Relaxed structures: Zr6C5

In Zr6C5, one C atom in 15 (site 1 of 3) was replaced by B, N or Ge. All runs used one cell of 33 atoms, in which the atoms and the lattice relaxed.

Zr6C5 (C2/m), relaxed in PBEsol:
{"group": "C2/m", "cell": {"a": 5.731, "b": 9.912, "c": 5.733, "beta": 109.57}, "sites": [["C", "2a", 0, 0, 0], ["C", "4g", 0, 0.3314, 0], ["C", "4h", 0, 0.1665, 0.5], ["Zr", "4i", 0.2395, 0, 0.7611], ["Zr", "8j", 0.2412, 0.1734, 0.246]]}

B substituting for C (site 1 of 3) in Zr6C5 (C2/m), 1 in 15, relaxed in r2SCAN:
{"group": "C2/m", "cell": {"a": 11.092, "b": 10.036, "c": 9.478, "beta": 115.37}, "sites": [["B", "2a", 0, 0, 0], ["C", "4g", 0, 0.3326, 0], ["C", "4h", 0, 0.334, 0.5], ["C", "4i", 0.1662, 0.5, 0.3335], ["C", "8j", 0.1669, 0.1691, 0.3346], ["C", "8j", 0.1671, 0.1668, 0.8324], ["Zr", "4i", 0.0006, 0, 0.2446], ["Zr", "4i", 0.1666, 0.5, 0.0953], ["Zr", "4i", 0.1671, 0.5, 0.5718], ["Zr", "8j", 0.0048, 0.3257, 0.2549], ["Zr", "8j", 0.1634, 0.1759, 0.0792], ["Zr", "8j", 0.1715, 0.1747, 0.5881]]}

B substituting for C (site 1 of 3) in Zr6C5 (C2/m), 1 in 15, relaxed in PBEsol:
{"group": "C2/m", "cell": {"a": 10.992, "b": 9.942, "c": 9.388, "beta": 115.4}, "sites": [["B", "2a", 0, 0, 0], ["C", "4g", 0, 0.3323, 0], ["C", "4h", 0, 0.3341, 0.5], ["C", "4i", 0.1664, 0.5, 0.3336], ["C", "8j", 0.1669, 0.1691, 0.3343], ["C", "8j", 0.167, 0.1665, 0.8327], ["Zr", "4i", 0.0006, 0, 0.2462], ["Zr", "4i", 0.1666, 0.5, 0.0943], ["Zr", "4i", 0.1672, 0.5, 0.5729], ["Zr", "8j", 0.0046, 0.3265, 0.2545], ["Zr", "8j", 0.164, 0.1755, 0.08], ["Zr", "8j", 0.1712, 0.1739, 0.5876]]}

N substituting for C (site 1 of 3) in Zr6C5 (C2/m), 1 in 15, relaxed in r2SCAN:
{"group": "C2/m", "cell": {"a": 11.048, "b": 9.983, "c": 9.439, "beta": 115.24}, "sites": [["C", "4g", 0, 0.3306, 0], ["C", "4h", 0, 0.3331, 0.5], ["C", "4i", 0.1669, 0.5, 0.3333], ["C", "8j", 0.1662, 0.168, 0.3322], ["C", "8j", 0.1666, 0.1665, 0.8343], ["N", "2a", 0, 0, 0], ["Zr", "4i", 0.0003, 0, 0.7644], ["Zr", "4i", 0.1664, 0.5, 0.0949], ["Zr", "4i", 0.1668, 0.5, 0.5718], ["Zr", "8j", 0.0047, 0.3258, 0.2554], ["Zr", "8j", 0.1625, 0.1747, 0.0785], ["Zr", "8j", 0.1711, 0.1738, 0.5885]]}

N substituting for C (site 1 of 3) in Zr6C5 (C2/m), 1 in 15, relaxed in PBEsol:
{"group": "C2/m", "cell": {"a": 10.951, "b": 9.892, "c": 9.352, "beta": 115.25}, "sites": [["C", "4g", 0, 0.3306, 0], ["C", "4h", 0, 0.3332, 0.5], ["C", "4i", 0.1668, 0.5, 0.3333], ["C", "8j", 0.1663, 0.1682, 0.3324], ["C", "8j", 0.1666, 0.1665, 0.8341], ["N", "2a", 0, 0, 0], ["Zr", "4i", 0.0002, 0, 0.7638], ["Zr", "4i", 0.1663, 0.5, 0.0939], ["Zr", "4i", 0.1668, 0.5, 0.5727], ["Zr", "8j", 0.0043, 0.3265, 0.2548], ["Zr", "8j", 0.1626, 0.1738, 0.0788], ["Zr", "8j", 0.1708, 0.1731, 0.588]]}

Ge substituting for C (site 1 of 3) in Zr6C5 (C2/m), 1 in 15, relaxed in r2SCAN:
{"group": "C2/m", "cell": {"a": 11.148, "b": 10.166, "c": 9.531, "beta": 115.35}, "sites": [["C", "4g", 0, 0.3345, 0], ["C", "4h", 0, 0.3346, 0.5], ["C", "4i", 0.165, 0.5, 0.3338], ["C", "8j", 0.1661, 0.1655, 0.8301], ["C", "8j", 0.1671, 0.1699, 0.3364], ["Ge", "2a", 0, 0, 0], ["Zr", "4i", 0.0014, 0, 0.2624], ["Zr", "4i", 0.1668, 0.5, 0.0971], ["Zr", "4i", 0.1669, 0.5, 0.5713], ["Zr", "8j", 0.0058, 0.3256, 0.257], ["Zr", "8j", 0.1693, 0.1861, 0.083], ["Zr", "8j", 0.1722, 0.176, 0.5873]]}

Ge substituting for C (site 1 of 3) in Zr6C5 (C2/m), 1 in 15, relaxed in PBEsol:
{"group": "C2/m", "cell": {"a": 11.043, "b": 10.073, "c": 9.436, "beta": 115.37}, "sites": [["C", "4g", 0, 0.3343, 0], ["C", "4h", 0, 0.3346, 0.5], ["C", "4i", 0.1655, 0.5, 0.3339], ["C", "8j", 0.1657, 0.1648, 0.8305], ["C", "8j", 0.1671, 0.1698, 0.336], ["Ge", "2a", 0, 0, 0], ["Zr", "4i", 0.0019, 0, 0.2641], ["Zr", "4i", 0.1671, 0.5, 0.5725], ["Zr", "4i", 0.1672, 0.5, 0.0961], ["Zr", "8j", 0.0057, 0.3263, 0.2565], ["Zr", "8j", 0.17, 0.1858, 0.0837], ["Zr", "8j", 0.1719, 0.1753, 0.5869]]}
